Relaxed structures: BaSrTi2O6

One point defect at a time was put into BaSrTi2O6: Ti vacancy (6-fold site); Ba vacancy. The perfect cell has 40 atoms. Its lattice was held, and the atoms relaxed.

A neutral Ti vacancy (6-fold site) in BaSrTi2O6 (P4mm), 40-atom cell, spin-polarized, relaxed in PBE (Quantum ESPRESSO):
{"group": "I4mm", "cell": {"a": 7.924, "c": 16.381}, "sites": [["Ba", "8c", 0.2407, 0.2407, 0.1092], ["O", "2a", 0, 0, 0.0859], ["O", "2a", 0, 0, 0.3719], ["O", "2a", 0, 0, 0.6155], ["O", "2a", 0, 0, 0.8526], ["O", "4b", 0, 0.5, 0.1115], ["O", "4b", 0, 0.5, 0.3605], ["O", "8d", 0, 0.2497, 0.7382], ["O", "8d", 0, 0.2524, 0.4851], ["O", "8d", 0, 0.2525, 0.9731], ["O", "8d", 0, 0.2645, 0.2389], ["Sr", "8c", 0.2393, 0.2393, 0.3514], ["Ti", "2a", 0, 0, 0.481], ["Ti", "2a", 0, 0, 0.733], ["Ti", "2a", 0, 0, 0.9741], ["Ti", "4b", 0, 0.5, 0.2308], ["Ti", "4b", 0, 0.5, 0.4743]]}

A neutral Ba vacancy in BaSrTi2O6 (P4mm), 40-atom cell, spin-polarized, relaxed in PBE (Quantum ESPRESSO):
{"group": "I4mm", "cell": {"a": 7.924, "c": 16.381}, "sites": [["Ba", "2a", 0, 0, 0.8547], ["Ba", "4b", 0, 0.5, 0.3537], ["O", "8c", 0.2473, 0.2473, 0.8644], ["O", "8c", 0.2494, 0.2494, 0.6117], ["O", "8d", 0, 0.2494, 0.7314], ["O", "8d", 0, 0.2498, 0.9892], ["O", "8d", 0, 0.2544, 0.4918], ["O", "8d", 0, 0.2548, 0.2277], ["Sr", "2a", 0, 0, 0.1002], ["Sr", "2a", 0, 0, 0.6029], ["Sr", "4b", 0, 0.5, 0.1024], ["Ti", "8c", 0.2452, 0.2452, 0.4752], ["Ti", "8c", 0.246, 0.246, 0.2229]]}
